Relaxed structures: Hg4STe3

In Hg4STe3, every Hg atom was replaced by Zn or Cd. Each began in the structure of Hg4STe3, and the atoms and the lattice relaxed within its symmetry.

Hg4STe3 (P-43m), relaxed in LDA (GPAW):
{"group": "P-43m", "cell": {"a": 6.28}, "sites": [["Hg", "4e", 0.2636, 0.2636, 0.7364], ["S", "1b", 0.5, 0.5, 0.5], ["Te", "3d", 0, 0, 0.5]]}

Hg4STe3 (P-43m), relaxed in r2SCAN+D3(BJ) (GPAW):
{"group": "P-43m", "cell": {"a": 6.385}, "sites": [["Hg", "4e", 0.2634, 0.2634, 0.7366], ["S", "1b", 0.5, 0.5, 0.5], ["Te", "3d", 0, 0, 0.5]]}

Hg4STe3 (P-43m), relaxed in PBEsol+D3(BJ) (SIESTA):
{"group": "P-43m", "cell": {"a": 6.308}, "sites": [["Hg", "4e", 0.2651, 0.2651, 0.7349], ["S", "1b", 0.5, 0.5, 0.5], ["Te", "3d", 0, 0, 0.5]]}

Zn4STe3 (P-43m), relaxed in r2SCAN (VASP):
{"group": "P-43m", "cell": {"a": 5.935}, "sites": [["S", "1b", 0.5, 0.5, 0.5], ["Te", "3d", 0, 0, 0.5], ["Zn", "4e", 0.2659, 0.2659, 0.7341]]}

Zn4STe3 (P-43m), relaxed in LDA (GPAW):
{"group": "P-43m", "cell": {"a": 5.806}, "sites": [["S", "1b", 0.5, 0.5, 0.5], ["Te", "3d", 0, 0, 0.5], ["Zn", "4e", 0.2661, 0.2661, 0.7339]]}

Zn4STe3 (P-43m), relaxed in r2SCAN+D3(BJ) (GPAW):
{"group": "P-43m", "cell": {"a": 5.883}, "sites": [["S", "1b", 0.5, 0.5, 0.5], ["Te", "3d", 0, 0, 0.5], ["Zn", "4e", 0.266, 0.266, 0.734]]}

Zn4STe3 (P-43m), relaxed in PBEsol+D3(BJ) (SIESTA):
{"group": "P-43m", "cell": {"a": 5.879}, "sites": [["S", "1b", 0.5, 0.5, 0.5], ["Te", "3d", 0, 0, 0.5], ["Zn", "4e", 0.2681, 0.2681, 0.7319]]}

Cd4STe3 (P-43m), relaxed in LDA (GPAW):
{"group": "P-43m", "cell": {"a": 6.226}, "sites": [["Cd", "4e", 0.2648, 0.2648, 0.7352], ["S", "1b", 0.5, 0.5, 0.5], ["Te", "3d", 0, 0, 0.5]]}

Cd4STe3 (P-43m), relaxed in r2SCAN+D3(BJ) (GPAW):
{"group": "P-43m", "cell": {"a": 6.334}, "sites": [["Cd", "4e", 0.2649, 0.2649, 0.7351], ["S", "1b", 0.5, 0.5, 0.5], ["Te", "3d", 0, 0, 0.5]]}

Cd4STe3 (P-43m), held on the lattice of Hg4STe3, relaxed in r2SCAN (VASP):
{"group": "P-43m", "cell": {"a": 6.421}, "sites": [["Cd", "4e", 0.2648, 0.2648, 0.7352], ["S", "1b", 0.5, 0.5, 0.5], ["Te", "3d", 0, 0, 0.5]]}

Cd4STe3 (P-43m), held on the lattice of Hg4STe3, relaxed in PBEsol (Quantum ESPRESSO):
{"group": "P-43m", "cell": {"a": 6.369}, "sites": [["Cd", "4e", 0.2651, 0.2651, 0.7349], ["S", "1b", 0.5, 0.5, 0.5], ["Te", "3d", 0, 0, 0.5]]}

Cd4STe3 (P-43m), held on the lattice of Hg4STe3, relaxed in LDA (GPAW):
{"group": "P-43m", "cell": {"a": 6.28}, "sites": [["Cd", "4e", 0.2646, 0.2646, 0.7354], ["S", "1b", 0.5, 0.5, 0.5], ["Te", "3d", 0, 0, 0.5]]}

Cd4STe3 (P-43m), held on the lattice of Hg4STe3, relaxed in r2SCAN+D3(BJ) (GPAW):
{"group": "P-43m", "cell": {"a": 6.385}, "sites": [["Cd", "4e", 0.2647, 0.2647, 0.7353], ["S", "1b", 0.5, 0.5, 0.5], ["Te", "3d", 0, 0, 0.5]]}

Cd4STe3 (P-43m), held on the lattice of Hg4STe3, relaxed in PBEsol+D3(BJ) (SIESTA):
{"group": "P-43m", "cell": {"a": 6.308}, "sites": [["Cd", "4e", 0.2657, 0.2657, 0.7343], ["S", "1b", 0.5, 0.5, 0.5], ["Te", "3d", 0, 0, 0.5]]}
